Trigonal Ca3S2Se from first principles

Ca3S2Se was derived from Ba3S2Se (P-3m1) by replacing Ba by Ca.

Structure relaxed by r2SCAN in the program VASP. Also run on that structure: the hybrid HSE06 (VASP).

Computing times, on virtual CPUs of a shared Intel Xeon server
Method | k-points | One run
r2SCAN (VASP) | 7×7×3 | 2 min on 1 CPU
MS-B86bl (VASP) | 7×7×3 | 1.9 min on 1 CPU
B3LYP (VASP) | 4×4×2 | 3.5 min on 2 CPUs
HSE06 (VASP) | 4×4×2 | 4.1 min on 2 CPUs
HSE06+BSE (VASP) | 7×7×3 | 9.7 min on 16 CPUs
One run is the wall time to compute the 6-atom cell from scratch, at fixed geometry with those k-points, plus any analysis of its bands, orbitals and charges, which differs between methods. The time of a method with +BSE in its name includes its semilocal bands and screening, but not the run whose gap it borrows.

The formation energy's elemental references include the S8 molecule. A mobility here is the drift mobility that phonons alone allow, with no impurities, defects or alloy disorder; a Hall mobility can be 0.6 to 2 times that. It is from the Boltzmann equation at the r2SCAN geometry, with bands fitted to a separate HSE06 run and spin–orbit coupling added. The phonons and couplings are PBEsol's, as the program for them takes no meta-GGA. The phonons are adjusted to match the speeds of sound and zone-centre vibrations of r2SCAN (VASP), and PBEsol's permittivity is lowered by a rule tuned to measured ones. In tests with r2SCAN the mobility was 0.7 to 1.2 times the highest measured one for the purest crystals (Si, Ge, GaAs and InP). Across 33 crystals this ratio was typically 1.3, as it was with PBEsol, and between 0.8 and 5 in four cases out of five. A change of under about 10% can be numerical.

The crystal is trigonal (P-3m1). Its primitive cell in extended XYZ format, in Å:
6
Lattice="4.0888 0 0 -2.0444 3.541 0 0 0 10.0231" pbc="T T T"
S 0 2.361 8.391
S 2.044 1.18 1.632
Se 0 0 5.012
Ca 0 0 0
Ca 0 2.361 3.262
Ca 2.044 1.18 6.761

Property | Method and value
Band gap (eV) | r2SCAN gives 2.58, HSE06 gives 3.14
Formation energy (eV/atom) | r2SCAN gives −2.406
Volume per atom (Å³) | r2SCAN gives 24.19
Electron mobility at 300 K (mean over directions), in cm²/(V s) | r2SCAN gives 72.0

In r2SCAN the gap is indirect; the valence edge is mainly Se p and S p; the conduction edge is mainly Ca d. GLLB-SC in the program GPAW has no result, as it didn't converge within the allowed steps. Excitons were added by the Bethe-Salpeter equation (HSE06+BSE, in VASP), on r2SCAN bands moved rigidly to the gap of HSE06. The equation's k-mesh and limited bands can put its refractive index 5% off, or 10% near the absorption edge. HSE06's gap is often 1 to 3 eV too narrow in a wide-gap crystal, and about 1 eV in a thin film, which puts the excitons too low by as much, and an index up to 15% too high. In HSE06+BSE, the mean refractive index at 589 nm is 2.47.

At 0 K, r2SCAN finds no imaginary vibration at the zone centre.